Magnetic moments of SrV7O12 (R-3)

The starting structure is that of SrMn7O12 (R-3), with Mn replaced by V.

Method
VASP relaxed the atoms and the lattice in PBE+U, with PBE PAW potentials (O, V_pv, Sr_sv), a 520 eV cutoff, Gaussian smearing of 0.05 eV, U = 3.25 eV on V d and 4×4×4 k-points along the computed cell's own vectors. r2SCAN was run once at that geometry, with no U, from the same starting spins. The spins are collinear and spin–orbit coupling is left out, so no moment has an orbital part. An atom's moment is the part within a sphere round it, so the atoms' moments needn't add up to the cell's. In a test, such moments on V to Ni lay typically 0.2 to 0.4 μB from measured ordered moments. In a test, a search of spin orders like the one below ended with antiparallel spins for three in four known antiferromagnets, and with parallel ones for seven in eight ferromagnets.

Computing times, on virtual CPUs of a shared Intel Xeon server
Method | k-points | Work | Runs | Total CPU time
PBE+U (VASP) | 4×4×4 | 1 cell of 20 atoms, relaxed | 13 | 16 h
r2SCAN (VASP) | 4×4×4 | 1 cell of 20 atoms, fixed geometry | 1 | 43 min
A total includes any relaxation, mostly from another method's geometry, and further runs for band edges, spin states, other properties or references, whose cells and meshes can differ.

A machine-learned potential finds that the relaxed structure, once disturbed, distorts and gains about 33 meV per atom or more. The PBE+U formation energy is against the pure elements, each relaxed by the same method but with no U on V. It includes the fitted corrections of Wang et al. (2021) that the Materials Project uses: −0.687 eV for each O and −1.700 eV for each V. In a test on known compounds, such values lay typically 0.05 eV per atom from measured enthalpies, and over 0.18 in one case of ten. It doesn't show whether the crystal is stable against other compounds.

Results
Property | Method and value
Net spin moment of the 20-atom cell | PBE+U gives 13.00 μB, r2SCAN gives 13.00 μB
Formation energy | PBE+U gives −2.530 eV/atom
Volume | PBE+U gives 11.00 Å³ per atom

In PBE+U the state given has parallel spins, and a gap at the computed k-points. Its spins started with sizes of 3 μB on V. The crystal was first relaxed from a start with parallel spins, and two other patterns of signs were then tried at that geometry. The first state is the one given. The nearest other had antiparallel spins that don't cancel, with a net moment of 3.00 μB for this cell, and lay 11 meV per atom of V above it. An order that wasn't tried may lie lower. The relaxation kept the symmetry of the atoms and their starting spins. Any distortions of under 0.02 Å were then averaged out.

Structure
The crystal is trigonal, R-3 (No. 148, hexagonal axes), with a = 10.765 Å, c = 6.577 Å. These and the sites are of the conventional cell, and the computed one has 20 atoms.

Element | Site | Position | Spin moment in PBE+U (μB) | Spin moment in r2SCAN (μB)
O | 18f | 0.0437, 0.2690, 0.0830 | −0.04 | −0.05
O | 18f | 0.1593, 0.1449, 0.3346 | −0.03 | −0.04
V | 9e | 0, 1/2, 0 | 1.97 | 2.02
V | 9d | 0, 1/2, 1/2 | 1.88 | 1.76
V | 3b | 0, 0, 1/2 | 1.13 | 1.35
Sr | 3a | 0, 0, 0 | 0.00 | 0.00